Relaxed structures: In4PAsSb2

Biaxial strain was applied to In4PAsSb2 in the (001) plane. Positive strain is tensile. Indices refer to the conventional cell of the ordered crystal (Pmm2). On the tetragonal axes of the simpler crystal in which P and As aren't told apart, (001) is of the type {001}. The atoms and the rest of the lattice relaxed, so that the only stress is the imposed one.

In4PAsSb2 (Pmm2), relaxed in optPBE-vdW (VASP):
{"group": "Pmm2", "cell": {"a": 4.519, "b": 4.519, "c": 12.736}, "sites": [["As", "1b", 0, 0.5, 0.6118], ["In", "1a", 0, 0, 0.0023], ["In", "1a", 0, 0, 0.4937], ["In", "1d", 0.5, 0.5, 0.2736], ["In", "1d", 0.5, 0.5, 0.7303], ["P", "1c", 0.5, 0, 0.384], ["Sb", "1b", 0, 0.5, 0.1378], ["Sb", "1c", 0.5, 0, 0.8665]]}

In4PAsSb2 (Pmm2), -0.5% biaxial strain in the (001) plane, relaxed in r2SCAN (our DFT code):
{"group": "Pmm2", "cell": {"a": 4.425, "b": 4.426, "c": 12.588}, "sites": [["As", "1b", 0, 0.5, 0.612], ["In", "1a", 0, 0, 0.002], ["In", "1a", 0, 0, 0.4942], ["In", "1d", 0.5, 0.5, 0.2734], ["In", "1d", 0.5, 0.5, 0.7303], ["P", "1c", 0.5, 0, 0.3841], ["Sb", "1b", 0, 0.5, 0.1376], ["Sb", "1c", 0.5, 0, 0.8663]]}

In4PAsSb2 (Pmm2), -0.5% biaxial strain in the (001) plane, relaxed in PBEsol (our DFT code):
{"group": "Pmm2", "cell": {"a": 4.404, "b": 4.405, "c": 12.536}, "sites": [["As", "1c", 0.5, 0, 0.3881], ["In", "1a", 0, 0, 0.5061], ["In", "1a", 0, 0, 0.9979], ["In", "1d", 0.5, 0.5, 0.2698], ["In", "1d", 0.5, 0.5, 0.7262], ["P", "1b", 0, 0.5, 0.616], ["Sb", "1b", 0, 0.5, 0.1336], ["Sb", "1c", 0.5, 0, 0.8623]]}

In4PAsSb2 (Pmm2), -0.5% biaxial strain in the (001) plane, relaxed in optPBE-vdW (VASP):
{"group": "Pmm2", "cell": {"a": 4.497, "b": 4.497, "c": 12.805}, "sites": [["As", "1c", 0.5, 0, 0.3881], ["In", "1a", 0, 0, 0.5062], ["In", "1a", 0, 0, 0.9978], ["In", "1d", 0.5, 0.5, 0.2695], ["In", "1d", 0.5, 0.5, 0.7265], ["P", "1b", 0, 0.5, 0.6161], ["Sb", "1b", 0, 0.5, 0.1335], ["Sb", "1c", 0.5, 0, 0.8623]]}

In4PAsSb2 (Pmm2), +0.5% biaxial strain in the (001) plane, relaxed in r2SCAN (our DFT code):
{"group": "Pmm2", "cell": {"a": 4.47, "b": 4.47, "c": 12.451}, "sites": [["As", "1b", 0, 0.5, 0.6117], ["In", "1a", 0, 0, 0.0021], ["In", "1a", 0, 0, 0.4942], ["In", "1d", 0.5, 0.5, 0.2738], ["In", "1d", 0.5, 0.5, 0.73], ["P", "1c", 0.5, 0, 0.3844], ["Sb", "1b", 0, 0.5, 0.1378], ["Sb", "1c", 0.5, 0, 0.8661]]}

In4PAsSb2 (Pmm2), +0.5% biaxial strain in the (001) plane, relaxed in PBEsol (our DFT code):
{"group": "Pmm2", "cell": {"a": 4.449, "b": 4.449, "c": 12.395}, "sites": [["As", "1c", 0.5, 0, 0.3884], ["In", "1a", 0, 0, 0.5062], ["In", "1a", 0, 0, 0.9978], ["In", "1d", 0.5, 0.5, 0.2702], ["In", "1d", 0.5, 0.5, 0.7259], ["P", "1b", 0, 0.5, 0.6157], ["Sb", "1b", 0, 0.5, 0.1338], ["Sb", "1c", 0.5, 0, 0.8621]]}

In4PAsSb2 (Pmm2), +0.5% biaxial strain in the (001) plane, relaxed in optPBE-vdW (VASP):
{"group": "Pmm2", "cell": {"a": 4.542, "b": 4.542, "c": 12.667}, "sites": [["As", "1c", 0.5, 0, 0.3884], ["In", "1a", 0, 0, 0.5063], ["In", "1a", 0, 0, 0.9977], ["In", "1d", 0.5, 0.5, 0.2698], ["In", "1d", 0.5, 0.5, 0.7262], ["P", "1b", 0, 0.5, 0.6159], ["Sb", "1b", 0, 0.5, 0.1336], ["Sb", "1c", 0.5, 0, 0.8621]]}

In4PAsSb2 (Pmm2), +1% biaxial strain in the (001) plane, relaxed in r2SCAN (our DFT code):
{"group": "Pmm2", "cell": {"a": 4.492, "b": 4.492, "c": 12.382}, "sites": [["As", "1b", 0, 0.5, 0.6116], ["In", "1a", 0, 0, 0.0021], ["In", "1a", 0, 0, 0.4941], ["In", "1d", 0.5, 0.5, 0.274], ["In", "1d", 0.5, 0.5, 0.7298], ["P", "1c", 0.5, 0, 0.3845], ["Sb", "1b", 0, 0.5, 0.1379], ["Sb", "1c", 0.5, 0, 0.866]]}

In4PAsSb2 (Pmm2), +1% biaxial strain in the (001) plane, relaxed in PBEsol (our DFT code):
{"group": "Pmm2", "cell": {"a": 4.471, "b": 4.471, "c": 12.323}, "sites": [["As", "1c", 0.5, 0, 0.3885], ["In", "1a", 0, 0, 0.5062], ["In", "1a", 0, 0, 0.9978], ["In", "1d", 0.5, 0.5, 0.2703], ["In", "1d", 0.5, 0.5, 0.7257], ["P", "1b", 0, 0.5, 0.6156], ["Sb", "1b", 0, 0.5, 0.1338], ["Sb", "1c", 0.5, 0, 0.862]]}

In4PAsSb2 (Pmm2), +1% biaxial strain in the (001) plane, relaxed in optPBE-vdW (VASP):
{"group": "Pmm2", "cell": {"a": 4.564, "b": 4.564, "c": 12.597}, "sites": [["As", "1c", 0.5, 0, 0.3885], ["In", "1a", 0, 0, 0.5063], ["In", "1a", 0, 0, 0.9977], ["In", "1d", 0.5, 0.5, 0.2699], ["In", "1d", 0.5, 0.5, 0.7261], ["P", "1b", 0, 0.5, 0.6158], ["Sb", "1b", 0, 0.5, 0.1337], ["Sb", "1c", 0.5, 0, 0.862]]}

In4PAsSb2 (Pmm2), +1% biaxial strain in the (001) plane, other dimensions held, relaxed in r2SCAN (our DFT code):
{"group": "Pmm2", "cell": {"a": 4.492, "b": 4.492, "c": 12.521}, "sites": [["As", "1b", 0, 0.5, 0.6117], ["In", "1a", 0, 0, 0.0021], ["In", "1a", 0, 0, 0.4942], ["In", "1d", 0.5, 0.5, 0.2738], ["In", "1d", 0.5, 0.5, 0.7299], ["P", "1c", 0.5, 0, 0.3843], ["Sb", "1b", 0, 0.5, 0.1378], ["Sb", "1c", 0.5, 0, 0.8662]]}

In4PAsSb2 (Pmm2), +1% biaxial strain in the (001) plane, other dimensions held, relaxed in PBEsol (our DFT code):
{"group": "Pmm2", "cell": {"a": 4.471, "b": 4.471, "c": 12.466}, "sites": [["As", "1c", 0.5, 0, 0.3883], ["In", "1a", 0, 0, 0.5061], ["In", "1a", 0, 0, 0.9978], ["In", "1d", 0.5, 0.5, 0.27], ["In", "1d", 0.5, 0.5, 0.7261], ["P", "1b", 0, 0.5, 0.6158], ["Sb", "1b", 0, 0.5, 0.1337], ["Sb", "1c", 0.5, 0, 0.8622]]}

In4PAsSb2 (Pmm2), +1% biaxial strain in the (001) plane, other dimensions held, relaxed in optPBE-vdW (VASP):
{"group": "Pmm2", "cell": {"a": 4.564, "b": 4.564, "c": 12.736}, "sites": [["As", "1c", 0.5, 0, 0.3883], ["In", "1a", 0, 0, 0.5062], ["In", "1a", 0, 0, 0.9977], ["In", "1d", 0.5, 0.5, 0.2697], ["In", "1d", 0.5, 0.5, 0.7264], ["P", "1b", 0, 0.5, 0.616], ["Sb", "1b", 0, 0.5, 0.1336], ["Sb", "1c", 0.5, 0, 0.8622]]}
